ScAu5 (P4/mmm)

ScAu5 was modelled from YAu5 (P4/mmm) by replacing Y by Sc.

r2SCAN: meta-GGA DFT (our DFT code), gave the structure
HSE06: hybrid DFT (our DFT code), relaxed for itself

Computing times, on virtual CPUs of a shared AMD EPYC server
Method | k-points | One run
r2SCAN (our DFT code) | 10×10×4 | 55 s on 1 CPU
MS2 (VASP) | 10×10×4 | not given
r2SCAN-L (VASP) | 10×10×4 | not given
HSE06 (our DFT code) | 8×8×3 | 38 s on 4 CPUs
One run is the wall time to compute the 6-atom cell from scratch, at fixed geometry with those k-points, plus any analysis of its bands, orbitals and charges, which differs between methods.

The plasma energy is the unscreened one, from the bands' slopes on the Fermi surface, which was sampled on a fine grid of its own, and not on the k-mesh. It is not the plasmon's energy, which is shifted by transitions between bands. Among metals that have been measured, Drude fits to optical data mostly come within 10% of such values for simple and noble metals. They are up to about 40% lower for transition metals and their compounds, and lower still for strongly correlated ones. The mean over directions is a root mean square. Spin-orbit coupling can matter with Au: in tests on metals with 5d elements, it lowered the plasma energy by 5% typically and 17% at most. The resistivity is only the part that phonons cause in a perfect, ordered crystal, by the Boltzmann equation with harmonic phonons and no thermal expansion. In tests, half of 74 compounds measured 1.1 to 2 times r2SCAN's value, or 1.2 to 2.1 times PBEsol's, in part from their defects. A quarter measured more, carbides often several times as much, and a few about a third less than was computed. Spin-orbit coupling is left out, and can matter with Au: in tests with Ta, W, Re, Ir and Pt, leaving it out put the resistivity 4 to 36% low. The mean over directions is the inverse of the mean conductivity, and is near a polycrystal's value. HSE06 tends to make a metal's bands too wide and its moments too large, so a GGA is often nearer to measurement.

The crystal is tetragonal (P4/mmm). Its primitive cell in JSON:
{"lattice_angstrom": [[3.5673, 0.0, 0.0], [0.0, 3.5673, 0.0], [0.0, 0.0, 8.5527]], "species": ["Sc", "Au", "Au", "Au", "Au", "Au"], "fractional": [[0.0, 0.0, 0.0], [0.5, 0.5, 0.5], [0.0, 0.0, 0.3316], [0.0, 0.0, 0.6684], [0.5, 0.5, 0.1673], [0.5, 0.5, 0.8327]]}

Property | Method and value
Formation energy (eV/atom) | r2SCAN gives −0.419, HSE06 gives −0.396
Volume per atom (Å³) | r2SCAN gives 18.14, HSE06 gives 18.08
Resistivity from phonons at 300 K (mean over directions), in μΩ cm | r2SCAN gives 15.4
Drude plasma energy (mean over directions), in eV | r2SCAN gives 5.45

It has no band gap in r2SCAN. It has none in HSE06 either. Local-orbital vdW-DF in the program SIESTA disagrees on the volume per atom, giving 19.47 Å³.

At 0 K, r2SCAN finds no imaginary vibration in a supercell of 192 atoms.